Crystal record: YInAlN3 (C2/m)

This crystal was derived from ScInAlN3 (C2/m; itself made from ScN by substitution) by replacing Sc by Y.

Structure relaxed by PBEsol in the program VASP. Also run on that structure: r2SCAN (VASP). Relaxed separately: the machine-learned potential PET-OMat-S+D3(BJ).

Computing times, on virtual CPUs of a shared server
Method | k-points | One run
PBEsol (VASP) | 8×5×8 | 4.5 min on 2 CPUs
r2SCAN (VASP) | 8×5×8 | 6.1 min on 6 CPUs
PET-OMat-S+D3(BJ) | n/a | under 1 s on 1 CPU
One run is the wall time to compute the 12-atom cell from scratch, at fixed geometry with those k-points, plus any analysis of its bands, orbitals and charges, which differs between methods.

data_YInAlN3
_symmetry_space_group_name_H-M 'C2/m'
_symmetry_Int_Tables_number 12
_cell_length_a 16.775
_cell_length_b 3.251
_cell_length_c 5.437
_cell_angle_alpha 90
_cell_angle_beta 108.86
_cell_angle_gamma 90
loop_
_atom_site_label
_atom_site_fract_x
_atom_site_fract_y
_atom_site_fract_z
N1 0.07 0 0.7408
N2 0.2502 0 0.2512
N3 0.5688 0 0.2485
Al1 0 0 0
Al2 0 0.5 0.5
Y1 0.3406 0 0.0012
In1 0.1625 0 0.5013

Y has 6 N at 2.34 Å; Al has 6 N at 2.05 to 2.19 Å; In has 6 N at 2.30 to 2.37 Å.

Property | Method and value
Band gap (eV) | PBEsol gives 1.60, r2SCAN gives 2.16
Formation energy (eV/atom) | PBEsol gives −0.912, PET-OMat-S+D3(BJ) gives −0.941
Volume per atom (Å³) | PBEsol gives 11.69, PET-OMat-S+D3(BJ) gives 11.72
Mean static permittivity | PBEsol gives 38.8
Bulk modulus (GPa) | PET-OMat-S+D3(BJ) gives 183
Mean electronic permittivity | PBEsol gives 8.31

In PBEsol the gap is indirect; the valence edge is mainly N p; the conduction edge is mainly N s and In s. Local-orbital vdW-DF2 in the program SIESTA disagrees on the volume per atom, giving 13.05 Å³.

At 0 K, PBEsol finds no imaginary vibration at the zone centre.